Relaxed structures: La3Y3Pd8

In La3Y3Pd8, every Y atom was replaced by Zr, Sm or Dy. Each began in the structure of La3Y3Pd8, and the atoms and the lattice relaxed within its symmetry.

La3Y3Pd8 (R3), relaxed in r2SCAN (our DFT code):
{"group": "R3", "cell": {"a": 13.573, "c": 5.81}, "sites": [["La", "9b", 0.0409, 0.8324, 0.2386], ["Pd", "3a", 0, 0, 0.5099], ["Pd", "3a", 0, 0, 0.9868], ["Pd", "9b", 0.0565, 0.7871, 0.7221], ["Pd", "9b", 0.1077, 0.3887, 0.9451], ["Y", "9b", 0.1632, 0.4563, 0.4286]]}

La3Y3Pd8 (R3), relaxed in PBEsol (VASP):
{"group": "R3", "cell": {"a": 13.389, "c": 5.743}, "sites": [["La", "9b", 0.0421, 0.8327, 0.2382], ["Pd", "3a", 0, 0, 0.5081], ["Pd", "3a", 0, 0, 0.9886], ["Pd", "9b", 0.0561, 0.7869, 0.7232], ["Pd", "9b", 0.1091, 0.39, 0.9441], ["Y", "9b", 0.1637, 0.4558, 0.4289]]}

La3Y3Pd8 (R3), relaxed in HSE06 (our DFT code):
{"group": "R3", "cell": {"a": 13.605, "c": 5.819}, "sites": [["La", "9b", 0.0404, 0.8319, 0.2383], ["Pd", "3a", 0, 0, 0.5089], ["Pd", "3a", 0, 0, 0.9863], ["Pd", "9b", 0.0549, 0.7874, 0.7237], ["Pd", "9b", 0.108, 0.3891, 0.9445], ["Y", "9b", 0.1626, 0.4564, 0.4285]]}

La3Zr3Pd8 (R3), relaxed in PBEsol (VASP):
{"group": "R3", "cell": {"a": 13.016, "c": 5.724}, "sites": [["La", "9b", 0.0379, 0.8282, 0.2321], ["Pd", "3a", 0, 0, 0.507], ["Pd", "3a", 0, 0, 0.964], ["Pd", "9b", 0.0537, 0.8072, 0.7259], ["Pd", "9b", 0.1066, 0.3894, 0.9517], ["Zr", "9b", 0.1553, 0.4461, 0.4333]]}

La3Zr3Pd8 (R3), relaxed in HSE06 (our DFT code):
{"group": "R3", "cell": {"a": 13.187, "c": 5.786}, "sites": [["La", "9b", 0.0369, 0.8285, 0.2302], ["Pd", "3a", 0, 0, 0.5013], ["Pd", "3a", 0, 0, 0.9545], ["Pd", "9b", 0.0523, 0.8093, 0.7257], ["Pd", "9b", 0.1059, 0.3883, 0.9549], ["Zr", "9b", 0.1521, 0.445, 0.4373]]}

La3Zr3Pd8 (R3), held on the lattice of La3Y3Pd8, relaxed in r2SCAN (our DFT code):
{"group": "R3", "cell": {"a": 13.573, "c": 5.81}, "sites": [["La", "9b", 0.0346, 0.829, 0.2325], ["Pd", "3a", 0, 0, 0.502], ["Pd", "3a", 0, 0, 0.9534], ["Pd", "9b", 0.0512, 0.8156, 0.7315], ["Pd", "9b", 0.1032, 0.3852, 0.9518], ["Zr", "9b", 0.1517, 0.4458, 0.4323]]}

La3Zr3Pd8 (R3), held on the lattice of La3Y3Pd8, relaxed in PBEsol (VASP):
{"group": "R3", "cell": {"a": 13.389, "c": 5.743}, "sites": [["La", "9b", 0.0357, 0.8287, 0.2332], ["Pd", "3a", 0, 0, 0.5049], ["Pd", "3a", 0, 0, 0.9599], ["Pd", "9b", 0.0524, 0.8134, 0.7309], ["Pd", "9b", 0.1041, 0.3863, 0.9499], ["Zr", "9b", 0.1535, 0.4461, 0.4311]]}

La3Zr3Pd8 (R3), held on the lattice of La3Y3Pd8, relaxed in HSE06 (our DFT code):
{"group": "R3", "cell": {"a": 13.604, "c": 5.82}, "sites": [["La", "9b", 0.0351, 0.8301, 0.231], ["Pd", "3a", 0, 0, 0.4995], ["Pd", "3a", 0, 0, 0.9501], ["Pd", "9b", 0.0511, 0.8163, 0.7306], ["Pd", "9b", 0.1033, 0.3847, 0.9533], ["Zr", "9b", 0.15, 0.4451, 0.4353]]}
